Relaxed structures: LaFeO3

The crystal structure of LaFeO3 was changed from P4/mbm to Imma or Pm-3m. The composition was held, and the atoms and the lattice relaxed within each structure's symmetry.

LaFeO3 (P4/mbm), spin-polarized, unstable to distortion according to a learned potential, relaxed in PBEsol+U (our DFT code):
{"group": "P4/mbm", "cell": {"a": 5.503, "c": 3.986}, "sites": [["Fe", "2a", 0, 0, 0], ["La", "2c", 0, 0.5, 0.5], ["O", "2b", 0, 0, 0.5], ["O", "4g", 0.1883, 0.6883, 0]]}

LaFeO3 (P4/mbm), spin-polarized, unstable to distortion according to a learned potential, relaxed in TM (VASP) (doubtful):
{"group": "P4/mbm", "cell": {"a": 5.422, "c": 3.872}, "sites": [["Fe", "2a", 0, 0, 0], ["La", "2c", 0, 0.5, 0.5], ["O", "2b", 0, 0, 0.5], ["O", "4g", 0.2232, 0.7232, 0]]}

LaFeO3 (Imma), spin-polarized, relaxed in r2SCAN (our DFT code):
{"group": "Imma", "cell": {"a": 5.538, "b": 7.872, "c": 5.608}, "sites": [["Fe", "4a", 0, 0, 0], ["La", "4e", 0, 0.25, 0.4912], ["O", "4e", 0, 0.25, 0.9133], ["O", "8g", 0.25, 0.0476, 0.25]]}

LaFeO3 (Imma), spin-polarized, relaxed in PBEsol+U (our DFT code):
{"group": "Imma", "cell": {"a": 5.527, "b": 7.844, "c": 5.602}, "sites": [["Fe", "4a", 0, 0, 0], ["La", "4e", 0, 0.25, 0.4889], ["O", "4e", 0, 0.25, 0.9082], ["O", "8g", 0.25, 0.0516, 0.25]]}

LaFeO3 (Pm-3m), spin-polarized, unstable to distortion according to a learned potential, relaxed in r2SCAN (our DFT code):
{"group": "Pm-3m", "cell": {"a": 3.893}, "sites": [["Fe", "1b", 0.5, 0.5, 0.5], ["La", "1a", 0, 0, 0], ["O", "3c", 0, 0.5, 0.5]]}

LaFeO3 (Pm-3m), spin-polarized, unstable to distortion according to a learned potential, relaxed in PBEsol+U (our DFT code):
{"group": "Pm-3m", "cell": {"a": 3.915}, "sites": [["Fe", "1b", 0.5, 0.5, 0.5], ["La", "1a", 0, 0, 0], ["O", "3c", 0, 0.5, 0.5]]}

LaFeO3 (Pm-3m), spin-polarized, unstable to distortion according to a learned potential, relaxed in TM (VASP) (doubtful):
{"group": "Pm-3m", "cell": {"a": 3.836}, "sites": [["Fe", "1b", 0.5, 0.5, 0.5], ["La", "1a", 0, 0, 0], ["O", "3c", 0, 0.5, 0.5]]}
